Relaxed structures: HfZr2Pt4Sb4

One point defect at a time was put into HfZr2Pt4Sb4: Zr vacancy; Sb vacancy (4-fold site); Hf interstitial. The perfect cell has 33 atoms. Its lattice was held, and the atoms relaxed.

HfZr2Pt4Sb4 (I-42m), relaxed in r2SCAN:
{"group": "I-42m", "cell": {"a": 6.371, "c": 12.53}, "sites": [["Hf", "2b", 0, 0, 0.5], ["Pt", "8i", 0.2342, 0.2342, 0.3701], ["Sb", "4c", 0, 0.5, 0], ["Sb", "4e", 0, 0, 0.2339], ["Zr", "4d", 0, 0.5, 0.25]]}

A neutral Zr vacancy in HfZr2Pt4Sb4 (I-42m), 33-atom cell, relaxed in r2SCAN:
32
Lattice="-3.1854 3.1854 6.2652 3.1854 -3.1854 6.2652 6.3707 12.7414 0" pbc="T T T"
Pt 1.511 4.853 1.633
Pt 4.89 7.867 1.626
Sb 3.179 3.095 2.947
Sb 3.185 9.556 2.931
Zr 0 3.185 3.112
Zr 3.174 6.343 3.123
Zr 6.39 9.573 3.141
Sb 0.067 0.004 3.311
Pt 4.667 4.669 4.639
Pt 1.694 8.04 4.639
Pt 4.677 11.072 4.639
Pt 1.625 1.72 4.708
Sb 3.185 0 6.18
Hf 3.169 -3.151 6.27
Hf 3.201 3.151 6.27
Sb 3.191 6.37 6.256
Sb 0.011 9.548 6.262
Hf 3.185 9.556 6.258
Sb 6.36 9.564 6.262
Sb 3.18 12.743 6.256
Sb 0 3.185 6.376
Pt 1.709 4.693 7.829
Pt 4.662 14.419 7.829
Pt 1.675 -1.667 7.898
Pt 4.666 8.06 7.892
Sb 0.006 0.09 9.212
Zr 3.166 6.354 9.406
Zr 6.382 9.584 9.388
Sb 3.119 3.181 9.576
Sb 3.185 9.556 9.606
Pt 4.889 11.258 10.905
Pt 1.56 1.465 10.973

A neutral Zr vacancy in HfZr2Pt4Sb4 (I-42m), 33-atom cell, relaxed in PBEsol:
32
Lattice="-3.1655 3.1655 6.2279 3.1655 -3.1655 6.2279 6.3311 12.6622 0" pbc="T T T"
Pt 1.504 4.816 1.622
Pt 4.854 7.818 1.612
Sb 3.158 3.074 2.931
Sb 3.166 9.497 2.909
Zr 0 3.166 3.101
Zr 3.157 6.303 3.103
Zr 6.347 9.511 3.119
Sb 0.067 0.004 3.294
Pt 4.644 4.641 4.613
Pt 1.68 7.985 4.609
Pt 4.651 11.008 4.609
Pt 1.616 1.699 4.682
Sb 3.166 0 6.147
Hf 3.149 -3.133 6.234
Hf 3.182 3.133 6.234
Sb 3.175 6.33 6.217
Sb 0.01 9.483 6.224
Hf 3.166 9.497 6.216
Sb 6.322 9.511 6.224
Sb 3.156 12.663 6.217
Sb 0 3.166 6.341
Pt 1.662 -1.65 7.85
Pt 1.692 4.67 7.784
Pt 4.643 8.01 7.84
Pt 4.639 14.323 7.784
Sb 0.007 0.091 9.159
Zr 3.15 6.317 9.347
Zr 6.34 9.525 9.331
Sb 3.099 3.161 9.522
Sb 3.166 9.497 9.55
Pt 4.853 11.186 10.841
Pt 1.55 1.466 10.91

A neutral Sb vacancy (4-fold site) in HfZr2Pt4Sb4 (I-42m), 33-atom cell, relaxed in r2SCAN:
{"group": "Fmm2", "cell": {"a": 9.01, "b": 27.029, "c": 12.53}, "sites": [["Hf", "4a", 0, 0, 0.0088], ["Hf", "8c", 0, 0.1657, 0.4989], ["Pt", "8c", 0, 0.0778, 0.8724], ["Pt", "8c", 0, 0.0896, 0.3718], ["Pt", "8c", 0, 0.2436, 0.3681], ["Pt", "8d", 0.2446, 0, 0.1278], ["Pt", "16e", 0.2332, 0.1664, 0.6299], ["Sb", "4a", 0, 0, 0.7401], ["Sb", "8b", 0.25, 0.25, 0.4996], ["Sb", "8c", 0, 0.1651, 0.2292], ["Sb", "8c", 0, 0.1662, 0.767], ["Sb", "16e", 0.2487, 0.0832, 0.9997], ["Zr", "8b", 0.25, 0.25, 0.2494], ["Zr", "16e", 0.2498, 0.0819, 0.7495]]}

A neutral Sb vacancy (4-fold site) in HfZr2Pt4Sb4 (I-42m), 33-atom cell, relaxed in PBEsol:
{"group": "Fmm2", "cell": {"a": 8.954, "b": 26.861, "c": 12.456}, "sites": [["Hf", "4a", 0, 0, 0.0086], ["Hf", "8c", 0, 0.1656, 0.4984], ["Pt", "8c", 0, 0.078, 0.8727], ["Pt", "8c", 0, 0.089, 0.3716], ["Pt", "8c", 0, 0.2439, 0.3686], ["Pt", "8d", 0.2451, 0, 0.1276], ["Pt", "16e", 0.2337, 0.1663, 0.6296], ["Sb", "4a", 0, 0, 0.7399], ["Sb", "8b", 0.25, 0.25, 0.4996], ["Sb", "8c", 0, 0.1652, 0.2294], ["Sb", "8c", 0, 0.1663, 0.7671], ["Sb", "16e", 0.2488, 0.0831, 0.9999], ["Zr", "8b", 0.25, 0.25, 0.2494], ["Zr", "16e", 0.2499, 0.0821, 0.7497]]}

A neutral Hf interstitial in HfZr2Pt4Sb4 (I-42m), 33-atom cell, relaxed in r2SCAN:
{"group": "Fmm2", "cell": {"a": 9.01, "b": 27.029, "c": 12.53}, "sites": [["Hf", "4a", 0, 0, 0.3329], ["Hf", "4a", 0, 0, 0.8154], ["Hf", "8c", 0, 0.1683, 0.8386], ["Pt", "8c", 0, 0.0783, 0.2017], ["Pt", "8c", 0, 0.09, 0.716], ["Pt", "8c", 0, 0.2461, 0.7087], ["Pt", "8d", 0.2365, 0, 0.9402], ["Pt", "16e", 0.2352, 0.1675, 0.9675], ["Sb", "4a", 0, 0, 0.0738], ["Sb", "4a", 0, 0, 0.5733], ["Sb", "8b", 0.25, 0.25, 0.3376], ["Sb", "8c", 0, 0.1657, 0.1014], ["Sb", "8c", 0, 0.1678, 0.5725], ["Sb", "16e", 0.2384, 0.0887, 0.3323], ["Zr", "8b", 0.25, 0.25, 0.088], ["Zr", "16e", 0.2402, 0.081, 0.5824]]}

A neutral Hf interstitial in HfZr2Pt4Sb4 (I-42m), 33-atom cell, relaxed in PBEsol:
{"group": "Fmm2", "cell": {"a": 8.954, "b": 26.861, "c": 12.456}, "sites": [["Hf", "4a", 0, 0, 0.3328], ["Hf", "4a", 0, 0, 0.8171], ["Hf", "8c", 0, 0.1681, 0.8382], ["Pt", "8c", 0, 0.0786, 0.2017], ["Pt", "8c", 0, 0.0895, 0.7155], ["Pt", "8c", 0, 0.2461, 0.7087], ["Pt", "8d", 0.2383, 0, 0.9413], ["Pt", "16e", 0.2359, 0.1675, 0.9671], ["Sb", "4a", 0, 0, 0.0737], ["Sb", "4a", 0, 0, 0.5751], ["Sb", "8b", 0.25, 0.25, 0.3373], ["Sb", "8c", 0, 0.1659, 0.1013], ["Sb", "8c", 0, 0.1675, 0.5721], ["Sb", "16e", 0.2381, 0.0887, 0.3323], ["Zr", "8b", 0.25, 0.25, 0.0878], ["Zr", "16e", 0.2408, 0.0811, 0.5822]]}
